Relaxed structures: Sb8Se3Te

Biaxial strain was applied to Sb8Se3Te in the (0001) plane. Positive strain is tensile. The atoms and the rest of the lattice relaxed, so that the only stress is the imposed one.

Sb8Se3Te (P3m1), relaxed in r2SCAN (VASP):
{"group": "P3m1", "cell": {"a": 4.161, "c": 23.851}, "sites": [["Sb", "1a", 0, 0, 0.4711], ["Sb", "1a", 0, 0, 0.7057], ["Sb", "1a", 0, 0, 0.9373], ["Sb", "1b", "1/3", "2/3", 0.1131], ["Sb", "1b", "1/3", "2/3", 0.8699], ["Sb", "1c", "2/3", "1/3", 0.0457], ["Sb", "1c", "2/3", "1/3", 0.3052], ["Sb", "1c", "2/3", "1/3", 0.538], ["Se", "1b", "1/3", "2/3", 0.3734], ["Se", "1b", "1/3", "2/3", 0.6386], ["Se", "1c", "2/3", "1/3", 0.7739], ["Te", "1a", 0, 0, 0.228]]}

Sb8Se3Te (P3m1), relaxed in PBE (Quantum ESPRESSO):
{"group": "P3m1", "cell": {"a": 4.199, "c": 23.473}, "sites": [["Sb", "1a", 0, 0, 0.4695], ["Sb", "1a", 0, 0, 0.7064], ["Sb", "1a", 0, 0, 0.941], ["Sb", "1b", "1/3", "2/3", 0.1164], ["Sb", "1b", "1/3", "2/3", 0.8713], ["Sb", "1c", "2/3", "1/3", 0.0467], ["Sb", "1c", "2/3", "1/3", 0.3024], ["Sb", "1c", "2/3", "1/3", 0.5381], ["Se", "1b", "1/3", "2/3", 0.3716], ["Se", "1b", "1/3", "2/3", 0.6376], ["Se", "1c", "2/3", "1/3", 0.7768], ["Te", "1a", 0, 0, 0.2222]]}

Sb8Se3Te (P3m1), relaxed in PBEsol (VASP):
{"group": "P3m1", "cell": {"a": 4.132, "c": 22.755}, "sites": [["Sb", "1a", 0, 0, 0.4683], ["Sb", "1a", 0, 0, 0.7066], ["Sb", "1a", 0, 0, 0.9432], ["Sb", "1b", "1/3", "2/3", 0.1171], ["Sb", "1b", "1/3", "2/3", 0.8703], ["Sb", "1c", "2/3", "1/3", 0.0439], ["Sb", "1c", "2/3", "1/3", 0.3024], ["Sb", "1c", "2/3", "1/3", 0.5399], ["Se", "1b", "1/3", "2/3", 0.3737], ["Se", "1b", "1/3", "2/3", 0.6359], ["Se", "1c", "2/3", "1/3", 0.7791], ["Te", "1a", 0, 0, 0.2195]]}

Sb8Se3Te (P3m1), -1.2% biaxial strain in the (0001) plane, relaxed in r2SCAN (VASP):
{"group": "P3m1", "cell": {"a": 4.111, "c": 24.311}, "sites": [["Sb", "1a", 0, 0, 0.4716], ["Sb", "1a", 0, 0, 0.7055], ["Sb", "1a", 0, 0, 0.9359], ["Sb", "1b", "1/3", "2/3", 0.1117], ["Sb", "1b", "1/3", "2/3", 0.869], ["Sb", "1c", "2/3", "1/3", 0.045], ["Sb", "1c", "2/3", "1/3", 0.3064], ["Sb", "1c", "2/3", "1/3", 0.5382], ["Se", "1b", "1/3", "2/3", 0.3743], ["Se", "1b", "1/3", "2/3", 0.6388], ["Se", "1c", "2/3", "1/3", 0.7734], ["Te", "1a", 0, 0, 0.2302]]}

Sb8Se3Te (P3m1), -1.2% biaxial strain in the (0001) plane, relaxed in PBE (Quantum ESPRESSO):
{"group": "P3m1", "cell": {"a": 4.15, "c": 23.81}, "sites": [["Sb", "1a", 0, 0, 0.4697], ["Sb", "1a", 0, 0, 0.7063], ["Sb", "1a", 0, 0, 0.9405], ["Sb", "1b", "1/3", "2/3", 0.1161], ["Sb", "1b", "1/3", "2/3", 0.8711], ["Sb", "1c", "2/3", "1/3", 0.0466], ["Sb", "1c", "2/3", "1/3", 0.3026], ["Sb", "1c", "2/3", "1/3", 0.5384], ["Se", "1b", "1/3", "2/3", 0.3718], ["Se", "1b", "1/3", "2/3", 0.6375], ["Se", "1c", "2/3", "1/3", 0.7766], ["Te", "1a", 0, 0, 0.2228]]}

Sb8Se3Te (P3m1), -1.2% biaxial strain in the (0001) plane, relaxed in PBEsol (VASP):
{"group": "P3m1", "cell": {"a": 4.083, "c": 23.073}, "sites": [["Sb", "1a", 0, 0, 0.4683], ["Sb", "1a", 0, 0, 0.7068], ["Sb", "1a", 0, 0, 0.9434], ["Sb", "1b", "1/3", "2/3", 0.1168], ["Sb", "1b", "1/3", "2/3", 0.8705], ["Sb", "1c", "2/3", "1/3", 0.0438], ["Sb", "1c", "2/3", "1/3", 0.3021], ["Sb", "1c", "2/3", "1/3", 0.54], ["Se", "1b", "1/3", "2/3", 0.3734], ["Se", "1b", "1/3", "2/3", 0.636], ["Se", "1c", "2/3", "1/3", 0.7793], ["Te", "1a", 0, 0, 0.2195]]}

Sb8Se3Te (P3m1), -2.4% biaxial strain in the (0001) plane, relaxed in r2SCAN (VASP):
{"group": "P3m1", "cell": {"a": 4.061, "c": 24.751}, "sites": [["Sb", "1a", 0, 0, 0.4717], ["Sb", "1a", 0, 0, 0.7054], ["Sb", "1a", 0, 0, 0.935], ["Sb", "1b", "1/3", "2/3", 0.1113], ["Sb", "1b", "1/3", "2/3", 0.8685], ["Sb", "1c", "2/3", "1/3", 0.045], ["Sb", "1c", "2/3", "1/3", 0.307], ["Sb", "1c", "2/3", "1/3", 0.5379], ["Se", "1b", "1/3", "2/3", 0.3745], ["Se", "1b", "1/3", "2/3", 0.6392], ["Se", "1c", "2/3", "1/3", 0.7729], ["Te", "1a", 0, 0, 0.2316]]}

Sb8Se3Te (P3m1), -2.4% biaxial strain in the (0001) plane, relaxed in PBE (Quantum ESPRESSO):
{"group": "P3m1", "cell": {"a": 4.1, "c": 24.168}, "sites": [["Sb", "1a", 0, 0, 0.4697], ["Sb", "1a", 0, 0, 0.7061], ["Sb", "1a", 0, 0, 0.9399], ["Sb", "1b", "1/3", "2/3", 0.1155], ["Sb", "1b", "1/3", "2/3", 0.8707], ["Sb", "1c", "2/3", "1/3", 0.0464], ["Sb", "1c", "2/3", "1/3", 0.3031], ["Sb", "1c", "2/3", "1/3", 0.5385], ["Se", "1b", "1/3", "2/3", 0.3725], ["Se", "1b", "1/3", "2/3", 0.6374], ["Se", "1c", "2/3", "1/3", 0.7762], ["Te", "1a", 0, 0, 0.2242]]}

Sb8Se3Te (P3m1), -2.4% biaxial strain in the (0001) plane, relaxed in PBEsol (VASP):
{"group": "P3m1", "cell": {"a": 4.033, "c": 23.377}, "sites": [["Sb", "1a", 0, 0, 0.4681], ["Sb", "1a", 0, 0, 0.7067], ["Sb", "1a", 0, 0, 0.9434], ["Sb", "1b", "1/3", "2/3", 0.1167], ["Sb", "1b", "1/3", "2/3", 0.8705], ["Sb", "1c", "2/3", "1/3", 0.0438], ["Sb", "1c", "2/3", "1/3", 0.3021], ["Sb", "1c", "2/3", "1/3", 0.5402], ["Se", "1b", "1/3", "2/3", 0.3735], ["Se", "1b", "1/3", "2/3", 0.6359], ["Se", "1c", "2/3", "1/3", 0.7793], ["Te", "1a", 0, 0, 0.2199]]}

Sb8Se3Te (P3m1), -3.6% biaxial strain in the (0001) plane, relaxed in r2SCAN (VASP):
{"group": "P3m1", "cell": {"a": 4.011, "c": 25.276}, "sites": [["Sb", "1a", 0, 0, 0.4713], ["Sb", "1a", 0, 0, 0.7055], ["Sb", "1a", 0, 0, 0.9342], ["Sb", "1b", "1/3", "2/3", 0.1111], ["Sb", "1b", "1/3", "2/3", 0.8683], ["Sb", "1c", "2/3", "1/3", 0.0455], ["Sb", "1c", "2/3", "1/3", 0.3075], ["Sb", "1c", "2/3", "1/3", 0.5369], ["Se", "1b", "1/3", "2/3", 0.3742], ["Se", "1b", "1/3", "2/3", 0.6401], ["Se", "1c", "2/3", "1/3", 0.7723], ["Te", "1a", 0, 0, 0.2332]]}

Sb8Se3Te (P3m1), -3.6% biaxial strain in the (0001) plane, relaxed in PBE (Quantum ESPRESSO):
{"group": "P3m1", "cell": {"a": 4.049, "c": 24.525}, "sites": [["Sb", "1a", 0, 0, 0.4696], ["Sb", "1a", 0, 0, 0.706], ["Sb", "1a", 0, 0, 0.9395], ["Sb", "1b", "1/3", "2/3", 0.1149], ["Sb", "1b", "1/3", "2/3", 0.8705], ["Sb", "1c", "2/3", "1/3", 0.0461], ["Sb", "1c", "2/3", "1/3", 0.3035], ["Sb", "1c", "2/3", "1/3", 0.5386], ["Se", "1b", "1/3", "2/3", 0.3728], ["Se", "1b", "1/3", "2/3", 0.6374], ["Se", "1c", "2/3", "1/3", 0.7758], ["Te", "1a", 0, 0, 0.2252]]}

Sb8Se3Te (P3m1), -3.6% biaxial strain in the (0001) plane, relaxed in PBEsol (VASP):
{"group": "P3m1", "cell": {"a": 3.983, "c": 23.702}, "sites": [["Sb", "1a", 0, 0, 0.4677], ["Sb", "1a", 0, 0, 0.7067], ["Sb", "1a", 0, 0, 0.9436], ["Sb", "1b", "1/3", "2/3", 0.1167], ["Sb", "1b", "1/3", "2/3", 0.8703], ["Sb", "1c", "2/3", "1/3", 0.0436], ["Sb", "1c", "2/3", "1/3", 0.3021], ["Sb", "1c", "2/3", "1/3", 0.5404], ["Se", "1b", "1/3", "2/3", 0.3735], ["Se", "1b", "1/3", "2/3", 0.6359], ["Se", "1c", "2/3", "1/3", 0.7792], ["Te", "1a", 0, 0, 0.2202]]}

Sb8Se3Te (P3m1), -3.6% biaxial strain in the (0001) plane, other dimensions held, relaxed in r2SCAN (VASP):
{"group": "P3m1", "cell": {"a": 4.011, "c": 23.86}, "sites": [["Sb", "1a", 0, 0, 0.4697], ["Sb", "1a", 0, 0, 0.7064], ["Sb", "1a", 0, 0, 0.9412], ["Sb", "1b", "1/3", "2/3", 0.1144], ["Sb", "1b", "1/3", "2/3", 0.8712], ["Sb", "1c", "2/3", "1/3", 0.0445], ["Sb", "1c", "2/3", "1/3", 0.303], ["Sb", "1c", "2/3", "1/3", 0.5391], ["Se", "1b", "1/3", "2/3", 0.3729], ["Se", "1b", "1/3", "2/3", 0.6372], ["Se", "1c", "2/3", "1/3", 0.7768], ["Te", "1a", 0, 0, 0.2237]]}

Sb8Se3Te (P3m1), -3.6% biaxial strain in the (0001) plane, other dimensions held, relaxed in PBE (Quantum ESPRESSO):
{"group": "P3m1", "cell": {"a": 4.049, "c": 23.467}, "sites": [["Sb", "1a", 0, 0, 0.4682], ["Sb", "1a", 0, 0, 0.7066], ["Sb", "1a", 0, 0, 0.9434], ["Sb", "1b", "1/3", "2/3", 0.1168], ["Sb", "1b", "1/3", "2/3", 0.8711], ["Sb", "1c", "2/3", "1/3", 0.0444], ["Sb", "1c", "2/3", "1/3", 0.3019], ["Sb", "1c", "2/3", "1/3", 0.5397], ["Se", "1b", "1/3", "2/3", 0.3732], ["Se", "1b", "1/3", "2/3", 0.6358], ["Se", "1c", "2/3", "1/3", 0.779], ["Te", "1a", 0, 0, 0.2199]]}

Sb8Se3Te (P3m1), -3.6% biaxial strain in the (0001) plane, other dimensions held, relaxed in PBEsol (VASP):
{"group": "P3m1", "cell": {"a": 3.983, "c": 22.757}, "sites": [["Sb", "1a", 0, 0, 0.467], ["Sb", "1a", 0, 0, 0.7066], ["Sb", "1a", 0, 0, 0.9454], ["Sb", "1b", "1/3", "2/3", 0.1179], ["Sb", "1b", "1/3", "2/3", 0.8699], ["Sb", "1c", "2/3", "1/3", 0.0422], ["Sb", "1c", "2/3", "1/3", 0.302], ["Sb", "1c", "2/3", "1/3", 0.5413], ["Se", "1b", "1/3", "2/3", 0.3751], ["Se", "1b", "1/3", "2/3", 0.6342], ["Se", "1c", "2/3", "1/3", 0.7809], ["Te", "1a", 0, 0, 0.2177]]}
